Relaxed structures: Ga3AsSb2

Biaxial strain was applied to Ga3AsSb2 in the (001) plane. Positive strain is tensile. The atoms and the rest of the lattice relaxed, so that the only stress is the imposed one.

Ga3AsSb2 (Imm2), +0.8% biaxial strain in the (001) plane, relaxed in PBEsol (GPAW):
{"group": "Imm2", "cell": {"a": 4.265, "b": 12.772, "c": 5.914}, "sites": [["As", "2a", 0, 0, 0.2518], ["Ga", "2b", 0, 0.5, 0.9797], ["Ga", "4d", 0, 0.1582, 0.0101], ["Sb", "4d", 0, 0.3342, 0.2491]]}

Ga3AsSb2 (Imm2), +1.6% biaxial strain in the (001) plane, relaxed in PBEsol (GPAW):
{"group": "Imm2", "cell": {"a": 4.299, "b": 12.873, "c": 5.867}, "sites": [["As", "2a", 0, 0, 0.252], ["Ga", "2b", 0, 0.5, 0.9798], ["Ga", "4d", 0, 0.1581, 0.01], ["Sb", "4d", 0, 0.3341, 0.2491]]}

Ga3AsSb2 (Imm2), +2.4% biaxial strain in the (001) plane, relaxed in PBEsol (GPAW):
{"group": "Imm2", "cell": {"a": 4.333, "b": 12.975, "c": 5.82}, "sites": [["As", "2a", 0, 0, 0.2522], ["Ga", "2b", 0, 0.5, 0.9799], ["Ga", "4d", 0, 0.158, 0.0099], ["Sb", "4d", 0, 0.334, 0.2491]]}

Ga3AsSb2 (Imm2), +2.4% biaxial strain in the (001) plane, other dimensions held, relaxed in PBEsol (GPAW):
{"group": "Imm2", "cell": {"a": 4.333, "b": 12.975, "c": 5.962}, "sites": [["As", "2a", 0, 0, 0.2513], ["Ga", "2b", 0, 0.5, 0.9801], ["Ga", "4d", 0, 0.1582, 0.0099], ["Sb", "4d", 0, 0.3341, 0.2494]]}
